Tetragonal Pt7GeSi6 from first principles

This crystal was modelled from Co7GeSi6 (P4/mmm; itself made from CoSi by substitution) by replacing Co by Pt.

The geometry is from PBEsol (VASP, 500 eV cutoff) under symmetry constraints. Values from the machine-learned potential SevenNet-0 follow a separate relaxation.

Computing times, on virtual CPUs of a shared Intel Xeon server
Method | k-points | One run
PBEsol (VASP) | 11×11×2 | 1.9 min on 6 CPUs
r2SCAN (VASP) | 11×11×2 | 6 min on 8 CPUs
SevenNet-0 | n/a | under 1 s on 1 CPU
One run is the wall time to compute the 14-atom cell from scratch, at fixed geometry with those k-points, plus any analysis of its bands, orbitals and charges, which differs between methods.

A machine-learned potential finds that this structure, once disturbed, distorts and gains at least 262 meV per atom. The density of states is a broadened average over interpolated bands, and can be 20% or more from the value at the Fermi level itself.

The crystal is tetragonal (P4/mmm). Its primitive cell in extended XYZ format, in Å:
14
Lattice="3.0448 0 0 0 3.0448 0 0 0 21.937" pbc="T T T"
Si 1.522 1.522 18.645
Si 1.522 1.522 3.292
Si 1.522 1.522 6.384
Si 1.522 1.522 9.442
Si 1.522 1.522 12.495
Si 1.522 1.522 15.553
Pt 0 0 16.991
Pt 0 0 19.913
Pt 0 0 2.024
Pt 0 0 4.946
Pt 0 0 7.939
Pt 0 0 10.969
Pt 0 0 13.998
Ge 1.522 1.522 0

Property | PBEsol | SevenNet-0
Formation energy (eV/atom) | −0.297 | −0.336
Volume per atom (Å³) | 14.53 | 15.11
Density of states within 0.4 eV of E_F (states/eV per atom) | 0.38 | n/a

It has no band gap in PBEsol.

At 0 K, SevenNet-0 finds it unstable, with imaginary vibration at the zone centre (down to 78i cm⁻¹).